Crystal record: ZrCo6Ge3Si3 (P-6m2)

The starting structure is that of ZrCo6Ge6 (P6/mmm), with half of the Ge replaced by Si in one ordered arrangement.

How was it computed?
The DFT code relaxed the cell in PBEsol, with the DFT code's soft PAW datasets, plane waves to 420 eV, Gaussian smearing of 0.1 eV. A copy was also relaxed with the machine-learned potential SevenNet-l3i5 and r2SCAN.

Computing times, on virtual CPUs of a shared Intel Xeon (Granite Rapids) server
Method | k-points | One run
PBEsol | 8×8×4 | 2.2 min on 1 CPU
r2SCAN | 8×8×4 | 2 min on 1 CPU
SevenNet-l3i5 | n/a | 1.1 s on 1 CPU
One run is the wall time to compute the 13-atom cell from scratch, at fixed geometry with those k-points, plus any analysis of its bands, orbitals and charges, which differs between methods.

A machine-learned potential finds that this structure, once disturbed, distorts and gains at least 6 meV per atom. The density of states is a broadened average over interpolated bands, and can be 20% or more from the value at the Fermi level itself. The properties listed below are for a state with no moment on Co. The k-mesh alone can make changes of about 3% in the density of states, so its trend here is hardly resolved.

Where are the atoms?
The crystal is hexagonal, P-6m2 (No. 187), with a = 4.919 Å, c = 7.609 Å. Its sites are Si 1f (2/3, 1/3, 1/2), 2g (0, 0, 0.343); Co 6n (0.5011, 0.0023, 0.255); Ge 1c (1/3, 2/3, 0), 1e (2/3, 1/3, 0), 1d (1/3, 2/3, 1/2); Zr 1a (0, 0, 0).

What does the calculation predict?
Method | Formation energy (eV/atom) | Volume per atom (Å³) | Bulk modulus (GPa) | Density of states within 0.4 eV of E_F (states/eV per atom)
PBEsol | −0.515 | 12.26 | n/a | 0.68
SevenNet-l3i5 | −0.458 | 12.65 | 183 | n/a
r2SCAN | −0.295 | 12.38 | n/a | 0.55

It has no band gap in PBEsol, and the states at the Fermi level are mainly Co d.

What is known of its stability?
At 0 K, SevenNet-l3i5 finds it unstable, with imaginary vibration at the zone centre (down to 37i cm⁻¹).